Computed properties of K3CuS2 (I41/amd)

K3CuS2 was derived from Ag3CuS2 (I41/a) by replacing Ag by K.

Method
VASP relaxed the cell in r2SCAN, with PBE PAW potentials (S, K_sv, Cu), a 500 eV cutoff, Gaussian smearing of 0.02 eV. That geometry also served for the hybrid HSE06 (VASP). A copy was also relaxed with PBEsol (VASP) and the machine-learned potential PET-MAD-S 1.6.

Computing times, on virtual CPUs of a shared Intel Xeon server
Method | k-points | One run
r2SCAN (VASP) | 3×3×3 | 12 min on 12 CPUs
PBEsol (VASP) | 3×3×3 | 5.6 min on 4 CPUs
HLE17 (VASP) | 3×3×3 | 21 min on 8 CPUs
HSE06 (VASP) | 2×2×2 | 12 min on 16 CPUs
PET-MAD-S 1.6 | n/a | under 1 s on 1 CPU
One run is the wall time to compute the 24-atom cell from scratch, at fixed geometry with those k-points, plus any analysis of its bands, orbitals and charges, which differs between methods. Semilocal runs correct the energies, forces and stresses of HSE06 (VASP) for a coarse k-mesh, and a single run's time leaves them out.

An atom moved by 1.0 Å as the cell relaxed, so its bonds may not be those that it was built with. The cell's proportions changed by 39% as it relaxed. A machine-learned potential finds that this structure, once disturbed, distorts and gains at least 18 meV per atom. The formation energy's elemental references include the S8 molecule. The HSE06 k-mesh is coarse, which can put its gap about 0.05 eV off.

Structure
The crystal is tetragonal, I41/amd (No. 141, origin choice 1), with a = 9.339 Å, c = 15.739 Å. Its sites are S 16h (0.272, 0, 0.0875); Cu 8e (0, 0, 0.3391); K 8c (0, 1/4, 0.1250), 16g (0.304, 0.304, 0).

Stability
At 0 K, PET-MAD-S 1.6 finds it unstable, with imaginary vibration at the zone centre (down to 28i cm⁻¹).

Properties
Property | r2SCAN | HSE06 | PBEsol | PET-MAD-S 1.6
Band gap (eV) | 2.52 | 3.33 | 2.11 | n/a
Formation energy (eV/atom) | −1.076 | n/a | −0.902 | −1.102
Volume per atom (Å³) | 28.60 | n/a | 28.01 | 28.54
Bulk modulus (GPa) | n/a | n/a | n/a | 20
Harmonic-mean electron mass (m_e) | 0.443 | 0.416 | 0.411 | n/a

In r2SCAN the gap is nearly direct; the valence edge is mainly Cu d and S p; the conduction edge is mainly Cu d and S s.